Relaxed structures: Ru2GeSi

In Ru2GeSi, every Si atom was replaced by Ti, Hf or Ta. Each began in the structure of Ru2GeSi, and the atoms and the lattice relaxed within its symmetry.

Ru2GeTi (P4/mmm), relaxed in r2SCAN (our DFT code):
{"group": "P4/mmm", "cell": {"a": 3.065, "c": 5.945}, "sites": [["Ge", "1d", 0.5, 0.5, 0.5], ["Ru", "2g", 0, 0, 0.2547], ["Ti", "1c", 0.5, 0.5, 0]]}

Ru2GeHf (P4/mmm), relaxed in PBE (VASP):
{"group": "P4/mmm", "cell": {"a": 3.182, "c": 6.128}, "sites": [["Ge", "1d", 0.5, 0.5, 0.5], ["Hf", "1c", 0.5, 0.5, 0], ["Ru", "2g", 0, 0, 0.2639]]}

Ru2GeHf (P4/mmm), relaxed in r2SCAN (our DFT code):
{"group": "P4/mmm", "cell": {"a": 3.163, "c": 6.086}, "sites": [["Ge", "1d", 0.5, 0.5, 0.5], ["Hf", "1c", 0.5, 0.5, 0], ["Ru", "2g", 0, 0, 0.265]]}

Ru2GeTa (P4/mmm), spin-polarized, unstable to distortion according to a learned potential, relaxed in r2SCAN (our DFT code) (doubtful):
{"group": "P4/mmm", "cell": {"a": 3.171, "c": 5.905}, "sites": [["Ge", "1d", 0.5, 0.5, 0.5], ["Ru", "2g", 0, 0, 0.2562], ["Ta", "1c", 0.5, 0.5, 0]]}
